Relaxed structures: MnFeC2O6

In MnFeC2O6, every Fe atom was replaced by Mg, Co, Ni or Cd. Each began in the structure of MnFeC2O6, and the atoms and the lattice relaxed within its symmetry.

MnFeC2O6 (R-3), spin-polarized, relaxed in PBEsol:
{"group": "R-3", "cell": {"a": 4.699, "c": 15.174}, "sites": [["C", "6c", 0, 0, 0.2482], ["Fe", "3b", 0, 0, 0.5], ["Mn", "3a", 0, 0, 0], ["O", "18f", 0.0038, 0.2768, 0.2485]]}

MgMnC2O6 (R-3), spin-polarized, relaxed in PBEsol:
{"group": "R-3", "cell": {"a": 4.701, "c": 15.178}, "sites": [["C", "6c", 0, 0, 0.2477], ["Mg", "3b", 0, 0, 0.5], ["Mn", "3a", 0, 0, 0], ["O", "18f", 0.009, 0.7302, 0.248]]}

MnCdC2O6 (R-3), held on the lattice of MnFeC2O6, spin-polarized, relaxed in PBEsol:
{"group": "R-3", "cell": {"a": 4.699, "c": 15.174}, "sites": [["C", "6c", 0, 0, 0.2523], ["Cd", "3b", 0, 0, 0.5], ["Mn", "3a", 0, 0, 0], ["O", "18f", 0.0211, 0.7386, 0.7477]]}
